Relaxed structures: HfTiO4

In HfTiO4, every Ti atom was replaced by Zr or Sn. Each began in the structure of HfTiO4, and the atoms and the lattice relaxed within its symmetry.

HfZrO4 (P21/m), relaxed in r2SCAN:
{"group": "P2_1/m", "cell": {"a": 6.47, "b": 4.003, "c": 9.689, "beta": 90.0}, "sites": [["Hf", "2e", 0.4999, 0.75, 0.8631], ["O", "2e", 0.0003, 0.75, 0.4187], ["O", "2e", 0.251, 0.75, 0.7517], ["O", "2e", 0.2511, 0.25, 0.2483], ["O", "2e", 0.4998, 0.25, 0.9187], ["Zr", "2e", 0.0001, 0.25, 0.3604]]}

HfSnO4 (Pmma), relaxed in PBEsol:
{"group": "Pmma", "cell": {"a": 4.0, "b": 6.456, "c": 9.449}, "sites": [["Hf", "2f", 0.25, 0.5, 0.1397], ["O", "2e", 0.25, 0, 0.5812], ["O", "2f", 0.25, 0.5, 0.9175], ["O", "4k", 0.25, 0.2514, 0.252], ["Sn", "2e", 0.25, 0, 0.3626]]}

HfZrO4 (P21/m), held on the lattice of HfTiO4, relaxed in r2SCAN:
{"group": "P2_1/m", "cell": {"a": 6.182, "b": 3.861, "c": 9.31, "beta": 91.58}, "sites": [["Hf", "2e", 0.442, 0.75, 0.8598], ["O", "2e", 0.0056, 0.25, 0.5862], ["O", "2e", 0.14, 0.75, 0.8049], ["O", "2e", 0.3658, 0.25, 0.3042], ["O", "2e", 0.492, 0.75, 0.0861], ["Zr", "2e", 0.0654, 0.25, 0.3604]]}
